Orthorhombic Al4TeSeP2 from first principles

This crystal was derived from In4TeSeS2 (Fmm2; itself made from InTe by substitution) by replacing In by Al, then replacing S by P.

How was it computed?
VASP relaxed the cell in PBEsol, with PBE PAW potentials (Al, P, Se, Te), a 520 eV cutoff, Gaussian smearing of 0.1 eV. A copy was also relaxed with the machine-learned potential SevenNet-l3i5.

Computing times, on virtual CPUs of a shared server
Method | k-points | One run
PBEsol (VASP) | 8×8×8 | 2.4 min on 2 CPUs
SCAN (VASP) | 8×8×8 | 9.4 min on 2 CPUs
SevenNet-l3i5 | n/a | under 1 s on 1 CPU
One run is the wall time to compute the 8-atom cell from scratch, at fixed geometry with those k-points, plus any analysis of its bands, orbitals and charges, which differs between methods.

A machine-learned potential finds that this structure, once disturbed, distorts and gains at least 120 meV per atom. The density of states is a broadened average over interpolated bands, and can be 20% or more from the value at the Fermi level itself. The formation energy's elemental references include orthorhombic P.

What does the calculation predict?
Property | Method and value
Formation energy (eV/atom) | PBEsol gives −0.143, SevenNet-l3i5 gives −0.217
Volume per atom (Å³) | PBEsol gives 20.81, SevenNet-l3i5 gives 21.89
Density of states at E_F (states/eV per atom) | PBEsol gives 0.31

It has no band gap in PBEsol.

What is known of its stability?
At 0 K, SevenNet-l3i5 finds it unstable, with imaginary vibration at the zone centre (down to 115i cm⁻¹).

Where are the atoms?
Orthorhombic, Fmm2 (No. 42), with a = 6.228 Å, b = 9.523 Å, c = 11.225 Å
P 8c (0, 0.194, 0.0249)
Se 4a (0, 0, 0.6930)
Al 8b (1/4, 1/4, 0.1940), 8d (0.236, 0, 0.0191)
Te 4a (0, 0, 0.3308)